Relaxed structures: LuPdAl

In LuPdAl, one Pd atom in 9 (6-fold site) was replaced by Ni, Ag or Au. All runs used one cell of 27 atoms, in which the atoms and the lattice relaxed.

LuPdAl (P31m), relaxed in r2SCAN:
{"group": "P31m", "cell": {"a": 7.129, "c": 3.866}, "sites": [["Al", "3c", 0, 0.2436, 0.5], ["Lu", "3c", 0, 0.586, 0], ["Pd", "1a", 0, 0, 0.9995], ["Pd", "2b", "1/3", "2/3", 0.5003]]}

LuPdAl (P31m), relaxed in PBEsol:
{"group": "P31m", "cell": {"a": 7.082, "c": 3.844}, "sites": [["Al", "3c", 0, 0.2458, 0.4999], ["Lu", "3c", 0, 0.5864, 0], ["Pd", "1a", 0, 0, 0.9994], ["Pd", "2b", "1/3", "2/3", 0.5004]]}

LuPdAl (P31m), relaxed in r2SCAN+rVV10:
{"group": "P31m", "cell": {"a": 7.105, "c": 3.851}, "sites": [["Al", "3c", 0, 0.244, 0.4999], ["Lu", "3c", 0, 0.586, 0], ["Pd", "1a", 0, 0, 0.9995], ["Pd", "2b", "1/3", "2/3", 0.5003]]}

LuPdAl (P31m), relaxed in HSE06:
{"group": "P31m", "cell": {"a": 7.181, "c": 3.867}, "sites": [["Al", "3c", 0, 0.2432, 0.5], ["Lu", "3c", 0, 0.5859, 0], ["Pd", "1a", 0, 0, 0.9996], ["Pd", "2b", "1/3", "2/3", 0.5002]]}

Ni substituting for Pd (6-fold site) in LuPdAl (P31m), 1 in 9, relaxed in r2SCAN:
{"group": "R3m", "cell": {"a": 12.025, "c": 12.074}, "sites": [["Al", "9b", 0.1558, 0.0779, 0.839], ["Al", "9b", 0.1559, 0.0779, 0.1616], ["Al", "9b", 0.1597, 0.0799, 0.4995], ["Lu", "9b", 0.0563, 0.5281, 0.0002], ["Lu", "9b", 0.0579, 0.5289, 0.3345], ["Lu", "9b", 0.0613, 0.5307, 0.6654], ["Ni", "3a", 0, 0, 0.9999], ["Pd", "3a", 0, 0, 0.3325], ["Pd", "3a", 0, 0, 0.6673], ["Pd", "18c", 0.0005, 0.3336, 0.1667]]}

Ni substituting for Pd (6-fold site) in LuPdAl (P31m), 1 in 9, relaxed in PBEsol:
{"group": "R3m", "cell": {"a": 11.961, "c": 11.982}, "sites": [["Al", "9b", 0.1573, 0.0787, 0.8388], ["Al", "9b", 0.1575, 0.0788, 0.1619], ["Al", "9b", 0.1613, 0.0806, 0.4994], ["Lu", "9b", 0.056, 0.528, 0.0003], ["Lu", "9b", 0.0577, 0.5289, 0.3343], ["Lu", "9b", 0.0611, 0.5306, 0.6655], ["Ni", "3a", 0, 0, 0], ["Pd", "3a", 0, 0, 0.3326], ["Pd", "3a", 0, 0, 0.6671], ["Pd", "18c", 0.0002, 0.3335, 0.1667]]}

Ni substituting for Pd (6-fold site) in LuPdAl (P31m), 1 in 9, relaxed in r2SCAN+rVV10:
{"group": "R3m", "cell": {"a": 11.985, "c": 12.029}, "sites": [["Al", "9b", 0.156, 0.078, 0.1616], ["Al", "9b", 0.156, 0.078, 0.8389], ["Al", "9b", 0.1599, 0.0799, 0.4995], ["Lu", "9b", 0.0561, 0.528, 0.0002], ["Lu", "9b", 0.0576, 0.5288, 0.3345], ["Lu", "9b", 0.061, 0.5305, 0.6654], ["Ni", "3a", 0, 0, 0.9999], ["Pd", "3a", 0, 0, 0.3325], ["Pd", "3a", 0, 0, 0.6673], ["Pd", "18c", 0.0004, 0.3336, 0.1667]]}

Ni substituting for Pd (6-fold site) in LuPdAl (P31m), 1 in 9, relaxed in HSE06:
{"group": "R3m", "cell": {"a": 12.132, "c": 12.055}, "sites": [["Al", "9b", 0.1558, 0.0779, 0.1615], ["Al", "9b", 0.1558, 0.0779, 0.8391], ["Al", "9b", 0.1597, 0.0799, 0.4995], ["Lu", "9b", 0.0566, 0.5283, 0.0002], ["Lu", "9b", 0.0583, 0.5292, 0.3345], ["Lu", "9b", 0.0615, 0.5307, 0.6653], ["Ni", "3a", 0, 0, 0.9998], ["Pd", "3a", 0, 0, 0.3327], ["Pd", "3a", 0, 0, 0.6673], ["Pd", "18c", 0.0006, 0.3336, 0.1666]]}

Ag substituting for Pd (6-fold site) in LuPdAl (P31m), 1 in 9, relaxed in r2SCAN:
{"group": "R3m", "cell": {"a": 12.422, "c": 11.536}, "sites": [["Ag", "3a", 0, 0, 0.9988], ["Al", "9b", 0.164, 0.082, 0.5009], ["Al", "9b", 0.1648, 0.0824, 0.1703], ["Al", "9b", 0.1658, 0.0829, 0.8286], ["Lu", "9b", 0.0558, 0.5279, 0.6675], ["Lu", "9b", 0.0565, 0.5283, 0.333], ["Lu", "9b", 0.0591, 0.5296, 0.9998], ["Pd", "3a", 0, 0, 0.3353], ["Pd", "3a", 0, 0, 0.6652], ["Pd", "18c", 0.0002, 0.3334, 0.8334]]}

Ag substituting for Pd (6-fold site) in LuPdAl (P31m), 1 in 9, relaxed in PBEsol:
{"group": "R3m", "cell": {"a": 12.34, "c": 11.466}, "sites": [["Ag", "3a", 0, 0, 0.9986], ["Al", "9b", 0.1652, 0.0826, 0.501], ["Al", "9b", 0.1664, 0.0832, 0.17], ["Al", "9b", 0.1675, 0.0837, 0.8288], ["Lu", "9b", 0.056, 0.528, 0.6674], ["Lu", "9b", 0.057, 0.5285, 0.3331], ["Lu", "9b", 0.0596, 0.5298, 0.9998], ["Pd", "3a", 0, 0, 0.3348], ["Pd", "3a", 0, 0, 0.6658], ["Pd", "18c", 0.0001, 0.3334, 0.8334]]}

Ag substituting for Pd (6-fold site) in LuPdAl (P31m), 1 in 9, relaxed in r2SCAN+rVV10:
{"group": "R3m", "cell": {"a": 12.382, "c": 11.49}, "sites": [["Ag", "3a", 0, 0, 0.9988], ["Al", "9b", 0.1644, 0.0822, 0.5009], ["Al", "9b", 0.1649, 0.0825, 0.1702], ["Al", "9b", 0.1659, 0.0829, 0.8286], ["Lu", "9b", 0.0558, 0.5279, 0.6674], ["Lu", "9b", 0.0565, 0.5282, 0.333], ["Lu", "9b", 0.0591, 0.5295, 0.9998], ["Pd", "3a", 0, 0, 0.3354], ["Pd", "3a", 0, 0, 0.6651], ["Pd", "18c", 0.0002, 0.3334, 0.8334]]}

Ag substituting for Pd (6-fold site) in LuPdAl (P31m), 1 in 9, relaxed in HSE06:
{"group": "R3m", "cell": {"a": 12.513, "c": 11.551}, "sites": [["Ag", "3a", 0, 0, 0.9987], ["Al", "9b", 0.1638, 0.0819, 0.5011], ["Al", "9b", 0.1648, 0.0824, 0.1708], ["Al", "9b", 0.1657, 0.0829, 0.8278], ["Lu", "9b", 0.0555, 0.5278, 0.6677], ["Lu", "9b", 0.056, 0.528, 0.3329], ["Lu", "9b", 0.0592, 0.5296, 0.9998], ["Pd", "3a", 0, 0, 0.3355], ["Pd", "3a", 0, 0, 0.665], ["Pd", "18c", 0.0003, 0.3334, 0.8334]]}

Au substituting for Pd (6-fold site) in LuPdAl (P31m), 1 in 9, relaxed in r2SCAN:
{"group": "R3m", "cell": {"a": 12.028, "c": 12.28}, "sites": [["Al", "9b", 0.1586, 0.0793, 0.5002], ["Al", "9b", 0.1602, 0.0801, 0.1692], ["Al", "9b", 0.1607, 0.0803, 0.8308], ["Au", "3a", 0, 0, 0.9996], ["Lu", "9b", 0.054, 0.527, 0.6671], ["Lu", "9b", 0.0569, 0.5285, 0.3334], ["Lu", "9b", 0.0571, 0.5286, 0.9996], ["Pd", "3a", 0, 0, 0.3336], ["Pd", "3a", 0, 0, 0.6666], ["Pd", "18c", 0, 0.3336, 0.4999]]}

Au substituting for Pd (6-fold site) in LuPdAl (P31m), 1 in 9, relaxed in PBEsol:
{"group": "R3m", "cell": {"a": 11.969, "c": 12.171}, "sites": [["Al", "9b", 0.1604, 0.0802, 0.5004], ["Al", "9b", 0.1617, 0.0808, 0.1694], ["Al", "9b", 0.1625, 0.0812, 0.8303], ["Au", "3a", 0, 0, 0.9993], ["Lu", "9b", 0.0539, 0.527, 0.6671], ["Lu", "9b", 0.0563, 0.5281, 0.3333], ["Lu", "9b", 0.0571, 0.5285, 0.9997], ["Pd", "3a", 0, 0, 0.3339], ["Pd", "3a", 0, 0, 0.6665], ["Pd", "18c", 0.0003, 0.3334, 0.8333]]}

Au substituting for Pd (6-fold site) in LuPdAl (P31m), 1 in 9, relaxed in r2SCAN+rVV10:
{"group": "R3m", "cell": {"a": 11.986, "c": 12.233}, "sites": [["Al", "9b", 0.1588, 0.0794, 0.5002], ["Al", "9b", 0.1604, 0.0802, 0.1692], ["Al", "9b", 0.1608, 0.0804, 0.8307], ["Au", "3a", 0, 0, 0.9997], ["Lu", "9b", 0.0538, 0.5269, 0.6671], ["Lu", "9b", 0.0566, 0.5283, 0.3333], ["Lu", "9b", 0.0569, 0.5284, 0.9996], ["Pd", "3a", 0, 0, 0.3335], ["Pd", "3a", 0, 0, 0.6666], ["Pd", "18c", 0.0001, 0.3336, 0.4999]]}

Au substituting for Pd (6-fold site) in LuPdAl (P31m), 1 in 9, relaxed in HSE06:
{"group": "R3m", "cell": {"a": 12.089, "c": 12.341}, "sites": [["Al", "9b", 0.1581, 0.079, 0.5002], ["Al", "9b", 0.1598, 0.0799, 0.1692], ["Al", "9b", 0.1602, 0.0801, 0.8308], ["Au", "3a", 0, 0, 0.9997], ["Lu", "9b", 0.0542, 0.5271, 0.6669], ["Lu", "9b", 0.0571, 0.5286, 0.3334], ["Lu", "9b", 0.0576, 0.5288, 0.9996], ["Pd", "3a", 0, 0, 0.3335], ["Pd", "3a", 0, 0, 0.6668], ["Pd", "18c", 0, 0.3334, 0.4999]]}
